Relaxed structures: CO2

Hydrostatic pressure was applied to CO2. The atoms and the lattice relaxed at each pressure.

CO2 (Pbcn), relaxed in r2SCAN+rVV10 (our DFT code):
{"group": "Pbcn", "cell": {"a": 4.728, "b": 6.175, "c": 5.651}, "sites": [["C", "4c", 0, 0.3549, 0.75], ["O", "8d", 0.2048, 0.3557, 0.8631]]}

CO2 (Pbcn), at 1.5 GPa, relaxed in rVV10 (our DFT code) (doubtful: two programs disagree under rVV10):
{"group": "Pbcn", "cell": {"a": 4.582, "b": 5.983, "c": 5.582}, "sites": [["C", "4c", 0, 0.3565, 0.75], ["O", "8d", 0.2148, 0.3577, 0.8638]]}

CO2 (Pbcn), at 1.5 GPa, relaxed in r2SCAN+D3(BJ) (our DFT code) (doubtful: two programs disagree under rVV10):
{"group": "Pbcn", "cell": {"a": 4.591, "b": 5.984, "c": 5.533}, "sites": [["C", "4c", 0, 0.3569, 0.75], ["O", "8d", 0.2119, 0.358, 0.8639]]}

CO2 (Pbcn), at 1.5 GPa, relaxed in vdW-DF3-opt2 (Quantum ESPRESSO):
{"group": "Pbcn", "cell": {"a": 4.572, "b": 5.974, "c": 5.562}, "sites": [["C", "4c", 0, 0.3577, 0.75], ["O", "8d", 0.2153, 0.3588, 0.864]]}

CO2 (Pbcn), at 1.5 GPa, relaxed in r2SCAN+rVV10 (our DFT code):
{"group": "Pbcn", "cell": {"a": 4.56, "b": 5.937, "c": 5.497}, "sites": [["C", "4c", 0, 0.3576, 0.75], ["O", "8d", 0.2137, 0.3587, 0.8642]]}

CO2 (Pbcn), at 1.5 GPa, relaxed in LDA (CP2K):
{"group": "Pbcn", "cell": {"a": 4.474, "b": 5.827, "c": 5.343}, "sites": [["C", "4c", 0, 0.3583, 0.75], ["O", "8d", 0.2182, 0.3597, 0.8693]]}

CO2 (Pbcn), at 3 GPa, relaxed in HSE06+D3 (VASP) (doubtful: two programs disagree under rVV10):
{"group": "Pbcn", "cell": {"a": 4.519, "b": 5.959, "c": 5.539}, "sites": [["C", "4c", 0, 0.3571, 0.75], ["O", "8d", 0.2157, 0.3584, 0.8636]]}

CO2 (Pbcn), at 3 GPa, relaxed in rVV10 (our DFT code) (doubtful: two programs disagree under rVV10):
{"group": "Pbcn", "cell": {"a": 4.488, "b": 5.843, "c": 5.471}, "sites": [["C", "4c", 0, 0.3584, 0.75], ["O", "8d", 0.2197, 0.3597, 0.8652]]}

CO2 (Pbcn), at 3 GPa, relaxed in r2SCAN+D3(BJ) (our DFT code) (doubtful: two programs disagree under rVV10):
{"group": "Pbcn", "cell": {"a": 4.488, "b": 5.836, "c": 5.424}, "sites": [["C", "4c", 0, 0.3588, 0.75], ["O", "8d", 0.2173, 0.36, 0.8652]]}

CO2 (Pbcn), at 3 GPa, relaxed in vdW-DF3-opt2 (Quantum ESPRESSO):
{"group": "Pbcn", "cell": {"a": 4.477, "b": 5.83, "c": 5.443}, "sites": [["C", "4c", 0, 0.3595, 0.75], ["O", "8d", 0.2203, 0.3608, 0.8657]]}

CO2 (Pbcn), at 3 GPa, relaxed in r2SCAN+rVV10 (our DFT code):
{"group": "Pbcn", "cell": {"a": 4.466, "b": 5.802, "c": 5.395}, "sites": [["C", "4c", 0, 0.3593, 0.75], ["O", "8d", 0.2186, 0.3606, 0.8656]]}

CO2 (Pbcn), at 3 GPa, relaxed in LDA (CP2K):
{"group": "Pbcn", "cell": {"a": 4.391, "b": 5.711, "c": 5.261}, "sites": [["C", "4c", 0, 0.3593, 0.75], ["O", "8d", 0.2228, 0.3609, 0.8701]]}

CO2 (Pbcn), at 4.5 GPa, relaxed in HSE06+D3 (VASP):
{"group": "Pbcn", "cell": {"a": 4.447, "b": 5.841, "c": 5.432}, "sites": [["C", "4c", 0, 0.3584, 0.75], ["O", "8d", 0.2194, 0.36, 0.8653]]}

CO2 (Pbcn), at 4.5 GPa, relaxed in rVV10 (our DFT code):
{"group": "Pbcn", "cell": {"a": 4.422, "b": 5.744, "c": 5.388}, "sites": [["C", "4c", 0, 0.3596, 0.75], ["O", "8d", 0.2232, 0.3612, 0.8664]]}

CO2 (Pbcn), at 4.5 GPa, relaxed in r2SCAN+D3(BJ) (our DFT code):
{"group": "Pbcn", "cell": {"a": 4.418, "b": 5.732, "c": 5.341}, "sites": [["C", "4c", 0, 0.36, 0.75], ["O", "8d", 0.221, 0.3614, 0.8665]]}

CO2 (Pbcn), at 4.5 GPa, relaxed in LDA (Quantum ESPRESSO):
{"group": "Pbcn", "cell": {"a": 4.322, "b": 5.606, "c": 5.169}, "sites": [["C", "4c", 0, 0.3606, 0.75], ["O", "8d", 0.2261, 0.3624, 0.8714]]}

CO2 (Pbcn), at 4.5 GPa, relaxed in vdW-DF3-opt2 (Quantum ESPRESSO):
{"group": "Pbcn", "cell": {"a": 4.41, "b": 5.728, "c": 5.356}, "sites": [["C", "4c", 0, 0.3607, 0.75], ["O", "8d", 0.2239, 0.3623, 0.8671]]}

CO2 (Pbcn), at 4.5 GPa, relaxed in r2SCAN+rVV10 (our DFT code):
{"group": "Pbcn", "cell": {"a": 4.4, "b": 5.705, "c": 5.318}, "sites": [["C", "4c", 0, 0.3604, 0.75], ["O", "8d", 0.2221, 0.3619, 0.8668]]}
